Relaxed structures from a DFT study of interstitial C in GeAsSe (Pnna)

They can include metastable forms and reference structures, such as a clean host or a free molecule. Learned potentials proposed many of the starting structures, and made any amorphous part.

A periodic cell (As16CGe16Se16, charge -1, atomic moments summing to 0.6 μB), relaxed in r2SCAN+rVV10:
49
Lattice="10.1717 0 0 0 10.1885 0 0 0 11.9088" pbc="T T T"
Se 2.24 1.59 1.339
As 4.729 4.38 1.294
Se 0.336 8.65 1.271
Se 5.342 8.772 1.341
Se 7.197 1.608 1.383
As 2.895 5.991 1.473
As 8.168 5.956 1.512
As 9.823 4.156 1.582
Ge 1.259 0.038 2.787
Ge 6.291 0.047 2.931
Ge 3.967 7.662 2.922
Ge 8.654 2.547 3.011
Ge 3.725 2.582 2.991
Ge 6.377 5.126 2.996
Ge 9.179 7.652 2.973
Ge 1.337 5.052 3.146
As 9.772 0.893 4.431
As 2.852 9.257 4.413
As 8.041 9.294 4.403
As 4.582 0.818 4.546
Se 5.454 6.685 4.516
Se 7.218 3.578 4.598
Se 0.462 6.697 4.607
Se 2.179 3.466 4.651
Se 8.088 6.633 7.106
Se 4.664 3.405 7.185
Se 9.891 3.423 7.225
Se 2.932 6.582 7.217
As 7.287 0.743 7.407
As 5.469 9.208 7.35
As 2.149 0.817 7.528
As 0.413 9.242 7.515
Ge 8.966 5.06 8.638
Ge 3.974 5.072 8.737
Ge 6.501 7.394 8.717
Ge 6.166 2.447 8.765
Ge 1.553 7.563 8.894
Ge 1.054 2.476 8.974
Ge 3.878 10.094 9.041
Ge 8.84 10.026 9.121
C 5.662 5.769 9.61
As 7.056 4.373 10.077
As 0.427 5.906 10.307
As 2.216 4.208 10.355
Se 4.815 1.507 10.506
Se 7.786 8.326 10.528
Se 3.008 8.483 10.541
Se 9.666 1.576 10.561
As 5.777 6.347 11.529

A periodic cell (As16CGe16Se16, charge +1, atomic moments summing to 0.6 μB), relaxed in r2SCAN+rVV10:
49
Lattice="10.1717 0 0 0 10.1885 0 0 0 11.9088" pbc="T T T"
Se 5.506 8.592 1.19
Se 2.132 1.612 1.315
Se 7.335 1.588 1.298
Se 0.395 8.518 1.276
As 4.717 4.125 1.509
As 8.133 5.845 1.502
As 2.987 5.868 1.491
As 9.883 4.134 1.577
Ge 1.255 10.143 2.748
Ge 6.388 10.16 2.727
Ge 4.09 7.6 2.825
Ge 9.146 7.569 2.935
Ge 3.6 2.51 2.969
Ge 8.742 2.484 2.998
Ge 6.421 4.981 3.056
Ge 1.341 5.074 3.172
As 4.701 0.818 4.342
As 2.951 9.234 4.276
As 8.015 9.237 4.343
As 9.793 0.782 4.419
Se 5.549 6.652 4.463
Se 7.329 3.482 4.64
Se 0.394 6.674 4.637
Se 2.266 3.504 4.673
As 4.774 8.636 6.757
Se 9.824 3.585 7.157
Se 4.815 3.547 7.292
Se 3.068 6.814 7.328
Se 7.824 6.866 7.358
As 0.48 9.39 7.476
As 2.333 0.869 7.569
As 6.889 0.519 7.709
C 5.569 9.34 8.438
Ge 8.871 5.167 8.662
Ge 1.078 2.615 8.833
Ge 3.951 5.104 8.834
Ge 6.146 2.525 9.006
Ge 1.506 7.792 9.011
Ge 8.923 10.186 9.116
Ge 6.591 7.778 9.241
Ge 3.949 0.012 9.342
As 2.139 4.284 10.3
As 0.397 6.023 10.257
As 7.33 4.219 10.366
Se 9.755 1.74 10.485
As 5.546 5.939 10.5
Se 4.686 1.755 10.733
Se 2.925 8.599 10.728
Se 8.204 8.63 10.753

A periodic cell (As32CGe32Se32, charge +2), relaxed in r2SCAN+rVV10:
97
Lattice="10.1717 10.1885 0 10.1717 -10.1885 0 10.1717 0 -11.9088" pbc="T T T"
Se 15.611 -1.607 -10.601
Se 20.717 -1.619 -10.593
Se 25.816 -1.606 -10.587
Se 12.345 1.562 -10.579
Se 17.441 1.584 -10.586
Se 22.51 1.602 -10.591
Se 27.619 1.581 -10.588
Se 20.673 8.557 -10.538
As 14.85 -5.973 -10.345
As 19.955 -5.98 -10.339
As 13.097 -4.233 -10.342
As 18.206 -4.235 -10.35
As 23.299 -4.243 -10.341
As 14.87 4.195 -10.311
As 19.936 4.251 -10.295
As 18.16 5.962 -10.227
Ge 11.441 -0.016 -9.079
Ge 16.527 -0.02 -9.111
Ge 21.619 -0.012 -9.12
Ge 26.704 0 -9.099
Ge 18.846 -7.644 -8.921
Ge 14.195 -2.55 -8.933
Ge 19.299 -2.558 -8.926
Ge 24.395 -2.56 -8.925
Ge 13.752 2.518 -8.913
Ge 18.849 2.526 -8.917
Ge 23.923 2.546 -8.922
Ge 19.27 7.645 -8.834
Ge 16.523 -5.09 -8.749
Ge 21.618 -5.098 -8.734
Ge 16.497 5.053 -8.662
Ge 21.622 5.117 -8.701
As 13.114 -0.89 -7.481
As 18.204 -0.879 -7.506
As 23.3 -0.867 -7.52
As 9.771 0.879 -7.492
As 14.863 0.851 -7.499
As 19.958 0.858 -7.506
As 25.039 0.884 -7.503
As 8.004 -0.844 -7.449
Se 17.413 -6.696 -7.266
Se 15.595 -3.504 -7.263
Se 10.538 -3.491 -7.197
Se 20.714 -3.497 -7.249
Se 12.366 3.505 -7.248
Se 17.472 3.471 -7.214
Se 22.513 3.493 -7.25
Se 15.64 6.713 -7.233
Se 17.967 -3.541 -4.751
Se 13.274 6.732 -4.76
Se 9.846 3.606 -4.7
Se 14.795 -6.694 -4.63
Se 8.004 -3.489 -4.615
Se 13.035 -3.458 -4.625
Se 14.912 3.437 -4.618
Se 19.947 3.456 -4.616
As 20.799 -0.904 -4.5
As 5.488 -0.889 -4.376
As 10.545 -0.795 -4.351
As 7.186 0.892 -4.376
As 22.512 0.881 -4.425
As 15.593 -0.819 -4.327
As 12.291 0.948 -4.343
As 17.408 0.868 -4.343
Ge 8.472 4.917 -3.377
Ge 13.875 -5.09 -3.152
Ge 14.107 5.149 -3.216
Ge 8.902 -5.098 -3.147
Ge 11.837 7.641 -3.125
Ge 11.213 -7.661 -2.962
Ge 16.624 -2.603 -3.023
Ge 5.971 2.475 -2.965
Ge 6.632 -2.517 -2.93
Ge 11.637 -2.498 -2.942
Ge 19.187 -0.017 -2.874
Ge 16.328 2.558 -2.901
Ge 11.172 2.653 -2.939
Ge 3.796 -0.024 -2.789
Ge 8.873 0.085 -2.749
Ge 13.936 0.078 -2.706
C 11.075 6.104 -2.147
As 12.207 4.588 -1.693
As 12.248 -5.956 -1.511
As 7.261 -5.947 -1.505
As 5.522 -4.2 -1.518
As 10.53 -4.185 -1.53
As 15.539 -4.216 -1.533
As 7.058 4.156 -1.536
Se 18.339 -1.775 -1.419
Se 9.862 -8.702 -1.28
Se 2.887 -1.631 -1.318
Se 13.05 -1.559 -1.265
Se 8.01 -1.523 -1.257
Se 4.614 1.563 -1.252
Se 9.698 1.781 -1.294
Se 14.862 1.677 -1.242
As 9.53 6.205 -1.173

A periodic cell (As32CGe32Se32), relaxed in r2SCAN+rVV10:
97
Lattice="10.1717 10.1885 0 10.1717 -10.1885 0 10.1717 0 -11.9088" pbc="T T T"
Se 20.7 -1.637 -10.658
Se 25.86 -1.599 -10.694
Se 22.523 1.649 -10.69
Se 15.659 -1.613 -10.581
Se 12.305 1.575 -10.581
Se 17.49 1.574 -10.593
Se 27.653 1.587 -10.622
Se 20.703 8.549 -10.548
As 23.294 -4.241 -10.412
As 14.844 4.187 -10.427
As 18.236 5.943 -10.391
As 14.873 -5.973 -10.341
As 19.965 -5.989 -10.34
As 13.117 -4.236 -10.314
As 18.219 -4.244 -10.333
As 19.986 4.208 -10.343
Ge 21.599 0.021 -9.251
Ge 26.72 -0.015 -9.167
Ge 11.437 -0.027 -9.08
Ge 16.569 -0.005 -9.104
Ge 24.428 -2.555 -9.046
Ge 13.767 2.535 -8.964
Ge 23.917 2.537 -8.961
Ge 18.862 -7.664 -8.925
Ge 14.229 -2.551 -8.915
Ge 19.321 -2.549 -8.933
Ge 18.875 2.547 -8.919
Ge 19.269 7.607 -8.896
Ge 21.648 -5.088 -8.765
Ge 16.526 5.06 -8.848
Ge 16.541 -5.109 -8.728
Ge 21.617 5.088 -8.703
As 23.253 -0.886 -7.693
As 25.016 0.833 -7.584
As 7.994 -0.881 -7.501
As 13.144 -0.865 -7.495
As 18.251 -0.863 -7.499
As 9.761 0.849 -7.487
As 14.885 0.886 -7.524
As 20.014 0.868 -7.54
Se 15.672 6.692 -7.368
Se 17.44 -6.721 -7.258
Se 15.65 -3.494 -7.251
Se 20.755 -3.489 -7.274
Se 12.405 3.524 -7.276
Se 17.423 3.514 -7.302
Se 22.535 3.463 -7.255
Se 10.508 -3.519 -7.217
As 14.639 8.747 -5.094
Se 18.17 -3.497 -4.673
Se 9.815 3.498 -4.696
Se 20.012 3.602 -4.675
Se 14.883 -6.698 -4.589
Se 13.134 -3.433 -4.633
Se 14.996 3.568 -4.627
Se 7.817 -3.324 -4.539
Se 13.218 6.771 -4.511
As 20.916 -0.862 -4.391
As 10.53 -0.83 -4.401
As 15.713 -0.832 -4.397
As 22.869 0.652 -4.38
As 12.318 0.879 -4.419
As 17.476 0.9 -4.426
As 6.818 0.485 -4.182
C 5.498 -0.87 -3.452
Ge 8.904 -4.989 -3.195
Ge 8.897 5.085 -3.206
Ge 11.379 -7.61 -3.084
Ge 14.003 -5.045 -3.131
Ge 11.689 -2.48 -2.991
Ge 16.823 -2.504 -2.976
Ge 11.211 2.551 -3.014
Ge 16.408 2.572 -2.966
Ge 14.126 5.068 -3.035
Ge 6.072 2.505 -2.896
Ge 8.842 -0.023 -2.755
Ge 14.023 0.05 -2.811
Ge 19.2 0.075 -2.834
Ge 11.67 7.701 -2.838
Ge 6.524 -2.426 -2.722
Ge 3.956 -0.037 -2.461
As 12.296 -5.878 -1.554
As 15.711 -4.182 -1.561
As 10.574 -4.133 -1.583
As 7.256 4.225 -1.567
As 12.334 4.201 -1.568
As 10.555 5.939 -1.567
As 7.336 -5.95 -1.525
Se 9.868 -8.474 -1.377
As 5.541 -4.243 -1.38
Se 18.296 -1.549 -1.362
Se 13.082 -1.513 -1.317
Se 9.749 1.661 -1.349
Se 14.935 1.654 -1.329
Se 8.097 -1.591 -1.152
Se 2.884 -1.645 -1.105
Se 4.702 1.728 -1.098

A periodic cell (As32CGe32Se32, charge -2), relaxed in r2SCAN+rVV10:
97
Lattice="10.1717 10.1885 0 10.1717 -10.1885 0 10.1717 0 -11.9088" pbc="T T T"
As 14.921 -5.636 -10.764
Se 20.708 -1.517 -10.597
Se 15.5 -1.281 -10.56
Se 27.548 1.573 -10.572
Se 20.672 8.682 -10.571
As 18.333 -4.141 -10.491
Se 25.786 -1.598 -10.54
Se 12.375 1.615 -10.524
Se 22.686 1.641 -10.523
Se 17.399 1.693 -10.473
As 19.978 -5.995 -10.354
As 13.047 -4.105 -10.409
As 23.298 -4.233 -10.33
As 14.876 4.21 -10.295
As 20.001 4.258 -10.303
As 18.232 5.98 -10.339
Ge 21.682 0.065 -9.127
Ge 16.545 -4.975 -9.008
Ge 14.159 -2.436 -8.982
Ge 11.416 0.048 -9.04
Ge 26.625 0.021 -9.019
Ge 18.792 -7.609 -8.945
Ge 24.358 -2.554 -8.89
Ge 19.307 -2.486 -8.931
Ge 16.514 0.111 -8.945
Ge 18.899 2.618 -8.875
Ge 19.292 7.677 -8.904
Ge 13.765 2.573 -8.84
Ge 24.143 2.693 -8.836
Ge 21.602 -5.082 -8.74
Ge 16.56 5.12 -8.721
Ge 21.691 5.113 -8.686
As 8.01 -0.851 -7.467
As 23.226 -0.918 -7.469
As 18.258 -0.805 -7.453
As 9.714 0.93 -7.477
As 20.016 0.937 -7.502
Se 17.355 -6.538 -7.393
Se 15.647 -3.446 -7.421
As 13.085 -0.844 -7.437
As 24.961 0.8 -7.378
As 14.804 0.931 -7.354
Se 20.719 -3.466 -7.263
Se 10.539 -3.449 -7.246
Se 22.425 3.435 -7.207
Se 12.341 3.557 -7.213
Se 17.491 3.575 -7.202
Se 15.62 6.693 -7.229
Se 14.871 -6.756 -4.683
Se 13.067 -3.582 -4.657
Se 8.048 -3.51 -4.726
Se 14.771 3.43 -4.669
Se 19.981 3.462 -4.674
Se 18.167 -3.578 -4.635
Se 9.816 3.435 -4.593
Se 13.092 6.669 -4.603
As 5.41 -0.968 -4.466
As 17.36 0.77 -4.458
As 15.62 -0.972 -4.422
As 10.539 -0.937 -4.373
As 20.686 -0.92 -4.417
As 7.214 0.754 -4.413
As 12.274 0.819 -4.357
As 22.428 0.831 -4.436
Ge 13.968 -5.179 -3.173
Ge 8.87 -5.127 -3.211
Ge 6.459 -2.772 -3.102
Ge 16.288 2.501 -3.075
Ge 8.908 5.038 -3.124
Ge 14.111 5.111 -3.119
Ge 11.178 -7.688 -2.988
Ge 11.67 -2.613 -2.983
Ge 16.734 -2.625 -2.989
Ge 6.132 2.476 -3.027
Ge 11.634 7.622 -2.978
Ge 11.218 2.492 -2.89
Ge 8.823 -0.157 -2.751
Ge 13.987 -0.056 -2.8
Ge 3.775 -0.039 -2.848
Ge 19.017 -0.038 -2.813
C 15.777 5.795 -2.193
As 17.143 4.413 -1.727
As 12.292 -6.026 -1.559
As 10.545 -4.282 -1.578
As 15.642 -4.305 -1.567
As 7.216 4.138 -1.555
As 12.379 4.226 -1.497
As 10.589 5.935 -1.535
Se 4.707 1.547 -1.355
Se 7.777 -1.803 -1.326
Se 13.093 -1.663 -1.319
Se 18.114 -1.628 -1.316
Se 2.799 -1.529 -1.317
Se 9.746 1.492 -1.28
Se 14.93 1.539 -1.345
Se 19.872 1.607 -1.335
As 5.485 -3.673 -0.315

A periodic cell (As32CGe32Se32, charge -1, atomic moments summing to 0.6 μB), relaxed in r2SCAN+rVV10:
97
Lattice="10.1717 10.1885 0 10.1717 -10.1885 0 10.1717 0 -11.9088" pbc="T T T"
Se 20.664 -1.616 -10.69
Se 25.867 -1.602 -10.675
Se 22.459 1.685 -10.735
Se 15.641 -1.606 -10.592
Se 12.295 1.577 -10.588
Se 17.463 1.589 -10.587
Se 27.63 1.578 -10.599
Se 20.683 8.579 -10.56
As 19.947 -5.997 -10.36
As 14.842 -5.923 -10.408
As 18.206 -4.246 -10.36
As 23.27 -4.24 -10.439
As 14.83 4.195 -10.439
As 18.214 5.961 -10.379
As 13.082 -4.196 -10.345
As 19.956 4.217 -10.342
Ge 21.558 0.055 -9.29
Ge 24.396 -2.558 -9.061
Ge 11.421 -0.012 -9.08
Ge 16.549 -0.003 -9.109
Ge 26.698 -0.016 -9.128
Ge 19.302 -2.545 -8.96
Ge 13.754 2.545 -8.971
Ge 23.918 2.548 -9.031
Ge 18.842 -7.653 -8.92
Ge 14.208 -2.536 -8.929
Ge 18.842 2.568 -8.907
Ge 19.262 7.628 -8.896
Ge 16.51 -5.102 -8.768
Ge 21.628 -5.086 -8.786
Ge 16.495 5.078 -8.836
Ge 21.606 5.106 -8.721
As 23.201 -0.879 -7.746
As 24.969 0.834 -7.57
As 19.992 0.876 -7.552
As 7.991 -0.872 -7.478
As 13.129 -0.857 -7.496
As 18.235 -0.866 -7.513
As 9.751 0.865 -7.481
As 14.87 0.894 -7.529
Se 15.613 6.701 -7.356
Se 17.407 -6.699 -7.272
Se 15.627 -3.498 -7.271
Se 20.729 -3.488 -7.297
Se 12.389 3.535 -7.287
Se 17.392 3.534 -7.287
Se 22.55 3.482 -7.301
Se 10.514 -3.497 -7.227
As 14.69 8.992 -5.278
Se 18.163 -3.589 -4.674
Se 20.02 3.598 -4.683
Se 14.884 -6.703 -4.564
Se 13.131 -3.469 -4.63
Se 7.839 -3.352 -4.628
Se 9.774 3.405 -4.628
Se 14.949 3.422 -4.615
Se 13.054 6.491 -4.617
As 22.985 0.477 -4.525
As 15.739 -0.867 -4.414
As 20.937 -0.949 -4.429
As 10.551 -0.845 -4.38
As 12.334 0.866 -4.388
As 17.513 0.858 -4.424
As 6.906 0.544 -4.194
C 5.562 -0.826 -3.596
Ge 8.901 -4.997 -3.236
Ge 8.892 5.034 -3.157
Ge 11.399 -7.66 -3.098
Ge 13.972 -5.073 -3.098
Ge 14.017 4.97 -3.095
Ge 11.693 -2.507 -2.99
Ge 16.83 -2.549 -2.994
Ge 16.433 2.526 -2.966
Ge 11.707 7.558 -2.954
Ge 6.489 -2.447 -2.871
Ge 6.078 2.497 -2.877
Ge 11.207 2.496 -2.948
Ge 14.057 0.012 -2.811
Ge 19.256 0.033 -2.842
Ge 8.854 -0.044 -2.739
Ge 3.997 -0.106 -2.555
As 7.302 -5.926 -1.575
As 10.54 -4.13 -1.588
As 12.241 -5.881 -1.539
As 15.696 -4.189 -1.549
As 12.312 4.145 -1.509
As 7.227 4.212 -1.523
As 10.568 5.903 -1.547
As 15.644 5.94 -1.513
Se 9.834 -8.493 -1.369
Se 18.319 -1.605 -1.393
Se 13.116 -1.562 -1.325
Se 9.77 1.583 -1.284
Se 14.993 1.581 -1.311
Se 2.942 -1.746 -1.228
Se 8.019 -1.651 -1.222
Se 4.677 1.647 -1.137

A periodic cell (As32CGe32Se32, charge +1, atomic moments summing to 0.6 μB), relaxed in r2SCAN+rVV10:
97
Lattice="10.1717 10.1885 0 10.1717 -10.1885 0 10.1717 0 -11.9088" pbc="T T T"
Se 25.829 -1.591 -10.708
Se 22.539 1.609 -10.668
Se 15.646 -1.615 -10.591
Se 20.728 -1.646 -10.636
Se 12.314 1.575 -10.59
Se 17.48 1.574 -10.616
Se 27.636 1.597 -10.637
Se 20.708 8.552 -10.583
As 19.962 -5.988 -10.355
As 23.29 -4.259 -10.416
As 14.845 4.166 -10.43
As 20.011 4.194 -10.372
As 18.254 5.923 -10.426
As 14.867 -5.973 -10.344
As 13.113 -4.234 -10.329
As 18.214 -4.243 -10.339
Ge 21.61 0.005 -9.21
Ge 26.72 -0.019 -9.187
Ge 24.422 -2.564 -9.056
Ge 11.439 -0.034 -9.101
Ge 16.56 -0.004 -9.122
Ge 13.765 2.525 -8.959
Ge 18.89 2.53 -8.957
Ge 23.922 2.538 -8.955
Ge 18.855 -7.662 -8.942
Ge 14.223 -2.555 -8.922
Ge 19.318 -2.556 -8.934
Ge 16.557 5.021 -8.883
Ge 19.274 7.601 -8.936
Ge 21.639 -5.102 -8.769
Ge 16.537 -5.108 -8.735
Ge 21.619 5.089 -8.717
As 23.287 -0.893 -7.649
As 25.042 0.841 -7.583
As 7.997 -0.897 -7.535
As 13.134 -0.872 -7.504
As 18.239 -0.864 -7.516
As 9.753 0.839 -7.516
As 14.881 0.874 -7.53
As 20.001 0.867 -7.541
Se 15.699 6.66 -7.418
Se 17.44 -6.719 -7.268
Se 15.645 -3.493 -7.259
Se 20.754 -3.497 -7.277
Se 12.4 3.517 -7.278
Se 17.46 3.503 -7.321
Se 22.529 3.468 -7.261
Se 10.487 -3.525 -7.238
As 14.907 8.643 -5.157
Se 13.092 -3.458 -4.672
Se 18.151 -3.473 -4.702
Se 9.786 3.505 -4.739
Se 14.991 3.623 -4.667
Se 19.969 3.591 -4.681
Se 14.876 -6.707 -4.642
Se 13.228 6.837 -4.569
Se 7.82 -3.311 -4.5
As 10.515 -0.836 -4.414
As 15.667 -0.832 -4.413
As 20.845 -0.792 -4.412
As 12.295 0.879 -4.444
As 17.416 0.91 -4.436
As 22.679 0.87 -4.332
As 6.856 0.512 -4.19
C 5.516 -0.853 -3.476
Ge 8.878 5.099 -3.251
Ge 14.004 -5.051 -3.187
Ge 8.877 -4.997 -3.166
Ge 11.19 2.569 -3.057
Ge 14.112 5.117 -3.078
Ge 11.261 -7.566 -3.028
Ge 11.677 -2.495 -3.011
Ge 16.781 -2.51 -3.005
Ge 16.353 2.595 -2.984
Ge 6.077 2.53 -2.938
Ge 11.65 7.77 -2.886
Ge 13.984 0.052 -2.826
Ge 19.112 0.061 -2.842
Ge 6.534 -2.406 -2.663
Ge 8.863 -0.01 -2.75
Ge 3.912 -0.005 -2.548
As 12.321 -5.893 -1.578
As 10.576 -4.152 -1.581
As 15.682 -4.19 -1.586
As 7.25 4.24 -1.592
As 12.318 4.235 -1.626
As 10.554 5.976 -1.641
As 7.29 -5.947 -1.516
Se 9.836 -8.52 -1.363
As 5.502 -4.231 -1.375
Se 18.233 -1.562 -1.367
Se 9.745 1.693 -1.364
Se 14.885 1.669 -1.352
Se 13.071 -1.533 -1.338
Se 2.876 -1.602 -1.157
Se 4.682 1.727 -1.168
Se 8.11 -1.553 -1.121

A periodic cell (As32CGe32Se32, charge -2), relaxed in r2SCAN+rVV10:
97
Lattice="10.1717 10.1885 0 10.1717 -10.1885 0 10.1717 0 -11.9088" pbc="T T T"
Se 22.346 1.762 -10.773
Se 20.652 -1.616 -10.658
Se 15.634 -1.565 -10.586
Se 12.31 1.579 -10.566
Se 17.458 1.605 -10.561
As 14.791 -5.831 -10.502
Se 25.864 -1.599 -10.537
Se 27.569 1.501 -10.47
Se 20.667 8.612 -10.518
As 23.257 -4.239 -10.406
As 13.047 -4.121 -10.372
As 14.828 4.2 -10.407
As 19.908 -6.019 -10.337
As 18.193 -4.246 -10.349
As 19.959 4.225 -10.317
As 18.213 5.977 -10.328
Ge 21.561 0.106 -9.314
Ge 16.557 0.008 -9.084
Ge 24.058 2.456 -9.134
Ge 24.351 -2.574 -8.98
Ge 11.417 0.016 -9.04
Ge 18.798 -7.651 -8.866
Ge 19.29 -2.553 -8.936
Ge 14.185 -2.501 -8.938
Ge 26.666 -0.055 -8.913
Ge 13.762 2.544 -8.947
Ge 18.848 2.583 -8.883
Ge 16.443 -5.102 -8.814
Ge 21.604 -5.114 -8.772
Ge 16.488 5.097 -8.795
Ge 19.287 7.622 -8.843
Ge 21.66 5.088 -8.726
As 23.101 -0.904 -7.713
As 18.249 -0.853 -7.492
As 13.135 -0.834 -7.469
As 14.882 0.907 -7.503
As 20.003 0.891 -7.547
As 8.056 -0.901 -7.373
As 9.757 0.892 -7.428
Se 22.664 3.471 -7.377
Se 17.349 -6.661 -7.261
Se 15.597 -3.489 -7.293
Se 20.687 -3.539 -7.272
As 24.943 0.703 -7.279
Se 12.387 3.52 -7.268
Se 17.386 3.53 -7.265
Se 15.562 6.667 -7.277
Se 10.553 -3.53 -7.21
As 14.685 9.013 -5.382
Se 7.887 -3.381 -4.659
Se 18.142 -3.608 -4.639
Se 13.118 -3.474 -4.583
As 22.969 0.44 -4.567
Se 9.767 3.395 -4.576
Se 14.928 3.377 -4.56
Se 20.036 3.582 -4.65
Se 12.933 6.342 -4.61
Se 14.867 -6.695 -4.54
As 20.921 -0.993 -4.412
As 10.575 -0.854 -4.353
As 15.731 -0.864 -4.363
As 17.513 0.853 -4.377
As 12.339 0.876 -4.339
As 6.939 0.588 -4.234
C 5.593 -0.795 -3.71
Ge 8.902 -5.009 -3.219
Ge 11.406 -7.685 -3.065
Ge 13.957 -5.081 -3.057
Ge 13.982 4.939 -3.057
Ge 8.885 5.03 -3.11
Ge 16.818 -2.561 -2.957
Ge 6.484 -2.438 -2.96
Ge 11.689 -2.51 -2.938
Ge 6.083 2.501 -2.874
Ge 11.195 2.486 -2.887
Ge 16.432 2.514 -2.914
Ge 11.705 7.51 -2.949
Ge 8.847 -0.029 -2.763
Ge 14.053 0.018 -2.758
Ge 19.26 0.005 -2.813
Ge 4.02 -0.128 -2.634
As 7.281 -5.901 -1.56
As 10.524 -4.137 -1.553
As 12.227 -5.889 -1.505
As 15.68 -4.192 -1.506
As 7.208 4.207 -1.489
As 10.554 5.903 -1.491
As 15.634 5.979 -1.539
Se 18.3 -1.616 -1.355
As 12.292 4.136 -1.441
Se 9.826 -8.519 -1.34
Se 2.996 -1.769 -1.276
Se 7.993 -1.646 -1.277
Se 13.113 -1.559 -1.276
Se 9.743 1.55 -1.254
Se 14.989 1.582 -1.252
Se 4.681 1.6 -1.166

A periodic cell (As32CGe32Se32, charge -2), relaxed in r2SCAN+rVV10:
97
Lattice="10.1717 10.1885 0 10.1717 -10.1885 0 10.1717 0 -11.9088" pbc="T T T"
Se 15.749 -1.775 -10.788
Se 17.474 1.581 -10.672
Se 20.677 -1.634 -10.571
Se 25.824 -1.593 -10.585
Se 22.501 1.54 -10.59
Se 10.59 -1.496 -10.451
Se 27.639 1.545 -10.515
Se 12.278 1.588 -10.511
As 23.333 5.809 -10.502
As 23.254 -4.178 -10.431
As 25.08 4.114 -10.375
As 19.961 4.224 -10.37
As 14.843 4.256 -10.417
As 18.253 6.006 -10.362
As 19.903 -6 -10.305
As 18.163 -4.247 -10.323
Ge 16.53 -0.116 -9.319
Ge 14.01 -2.438 -9.14
Ge 21.574 -0.028 -9.09
Ge 24.353 -2.539 -8.968
Ge 26.72 -0.043 -9.042
Ge 18.838 2.544 -8.975
Ge 13.765 2.606 -8.956
Ge 19.256 -2.579 -8.899
Ge 11.482 0.061 -8.872
Ge 23.943 2.495 -8.947
Ge 19.341 7.651 -8.872
Ge 18.816 -7.628 -8.824
Ge 21.627 -5.084 -8.785
Ge 16.529 5.129 -8.814
Ge 21.684 5.099 -8.815
Ge 16.448 -5.075 -8.724
As 15.044 0.955 -7.69
As 18.114 -0.877 -7.561
As 23.263 -0.897 -7.499
As 25.014 0.843 -7.485
As 19.879 0.857 -7.521
Se 15.44 -3.444 -7.394
As 8.028 -0.905 -7.415
As 9.714 0.9 -7.372
Se 10.611 -3.527 -7.26
Se 20.717 -3.502 -7.266
Se 22.536 3.486 -7.303
Se 17.471 3.568 -7.317
Se 15.589 6.687 -7.297
Se 17.371 -6.655 -7.206
As 13.196 -0.595 -7.164
Se 12.367 3.538 -7.247
As 13.257 1.235 -5.351
Se 18.066 -3.596 -4.655
Se 9.845 3.312 -4.7
Se 15.189 3.86 -4.694
Se 14.826 -6.773 -4.586
Se 8.028 -3.458 -4.58
Se 19.957 3.516 -4.625
Se 13.058 6.763 -4.617
Se 13.063 -3.55 -4.536
As 15.252 -0.61 -4.478
As 20.624 -0.901 -4.377
As 7.21 0.817 -4.373
As 22.399 0.821 -4.378
As 17.225 0.894 -4.404
As 5.447 -0.913 -4.348
As 10.827 -0.679 -4.23
C 12.162 0.715 -3.73
Ge 8.887 4.973 -3.249
Ge 13.981 -5.161 -3.067
Ge 8.887 -5.095 -3.106
Ge 14.022 5.182 -3.146
Ge 16.576 -2.534 -3.042
Ge 11.287 2.379 -3.019
Ge 16.277 2.631 -2.98
Ge 11.567 7.614 -2.957
Ge 11.149 -7.679 -2.948
Ge 6.597 -2.532 -2.908
Ge 6.099 2.47 -2.942
Ge 11.697 -2.559 -2.849
Ge 3.743 -0.042 -2.767
Ge 8.933 0.002 -2.768
Ge 18.906 -0.04 -2.798
Ge 13.744 0.063 -2.648
As 7.259 4.131 -1.575
As 12.348 4.142 -1.639
As 10.539 5.842 -1.614
As 7.219 -5.951 -1.48
As 12.262 -6.026 -1.498
As 10.547 -4.252 -1.485
As 15.71 -4.323 -1.526
As 5.483 -4.178 -1.474
Se 18.124 -1.69 -1.332
Se 2.798 -1.612 -1.282
Se 8.026 -1.574 -1.268
Se 4.67 1.538 -1.271
Se 9.807 1.633 -1.29
Se 19.844 1.578 -1.33
Se 14.752 1.768 -1.34
Se 13.108 -1.673 -1.138
